Relaxed structures: HfGeTe4

Films of HfGeTe4 with (110) faces were cut to different thicknesses. Each has the bulk's composition, and bare surfaces. The in-plane lattice was held at the bulk's, and all atoms relaxed.

HfGeTe4 (Cmc21), relaxed in PBEsol (GPAW):
{"group": "Cmc2_1", "cell": {"a": 3.952, "b": 15.829, "c": 10.851}, "sites": [["Ge", "4a", 0, 0.2288, 0.5405], ["Hf", "4a", 0, 0.3491, 0.7282], ["Te", "4a", 0, 0.016, 0.2591], ["Te", "4a", 0, 0.102, 0.0373], ["Te", "4a", 0, 0.278, 0.3015], ["Te", "4a", 0, 0.382, 0.0012]]}

The (110) surface of HfGeTe4 (Cmc21), 3.8 Å film, relaxed in PBEsol (GPAW):
12
Lattice="10.8512 0 0 0 8.157 0 0 0 15.9528" pbc="T T F"
Te 6.492 2.703 5.838
Te 1.155 3.775 5.991
Te 10.506 0.226 7.066
Hf 8.093 1.744 7.808
Te 8.05 7.157 7.808
Ge 10.543 2.969 7.975
Ge 5.117 3.218 7.978
Hf 2.668 4.443 8.145
Te 2.624 7.187 8.145
Te 5.081 5.961 8.887
Te 6.58 2.411 9.962
Te 1.066 3.484 10.115

The (110) surface of HfGeTe4 (Cmc21), 7.7 Å film, relaxed in PBEsol (GPAW):
24
Lattice="10.8512 0 0 0 8.157 0 0 0 19.7968" pbc="T T F"
Te 5.639 1.793 6.148
Te 2.215 3.013 6.712
Hf 8.093 1.66 7.286
Ge 10.562 2.964 7.303
Te 5.032 5.796 7.297
Te 2.731 7.1 7.901
Te 7.65 7.227 8.198
Te 10.377 0.372 8.577
Ge 5.105 2.61 8.671
Hf 2.957 4.529 9.078
Te 10.825 4.68 9.282
Te 7.64 3.295 9.386
Te 2.215 1.906 10.411
Te 5.4 0.522 10.515
Hf 8.383 0.673 10.719
Ge 10.53 2.592 11.126
Te 4.952 4.83 11.22
Te 2.225 6.132 11.599
Te 8.156 6.259 11.896
Ge 5.136 2.238 12.494
Hf 2.667 3.542 12.511
Te 10.458 7.563 12.5
Te 7.641 2.188 13.085
Te 0.213 3.408 13.649

The (110) surface of HfGeTe4 (Cmc21), 11.5 Å film, relaxed in PBEsol (GPAW):
36
Lattice="10.8512 0 0 0 8.157 0 0 0 23.6408" pbc="T T F"
Te 5.633 1.698 6.138
Te 2.238 2.912 6.755
Hf 8.1 1.639 7.256
Ge 10.573 2.966 7.28
Te 5.055 5.681 7.322
Te 2.776 6.989 7.958
Te 7.678 7.192 8.169
Te 10.412 0.408 8.532
Ge 5.044 2.487 8.662
Hf 2.986 4.395 9.14
Te 7.581 3.293 9.328
Te 0.006 4.661 9.291
Te 5.367 0.362 10.371
Hf 8.335 0.678 10.609
Te 2.237 1.967 10.689
Ge 10.448 2.536 10.975
Te 4.964 4.755 11.262
Te 2.53 6.01 11.669
Te 7.956 6.364 11.972
Te 10.39 7.619 12.379
Ge 5.022 1.681 12.666
Te 7.662 2.25 12.952
Hf 2.909 3.538 13.032
Te 10.793 3.855 13.27
Te 2.155 0.924 14.312
Te 5.432 7.713 14.35
Hf 8.412 7.979 14.5
Ge 10.47 1.73 14.979
Te 4.986 3.809 15.108
Te 2.252 5.182 15.472
Te 8.202 5.385 15.683
Te 10.48 6.693 16.319
Ge 5.148 1.251 16.361
Hf 2.674 2.577 16.385
Te 7.664 1.305 16.886
Te 0.207 2.518 17.503
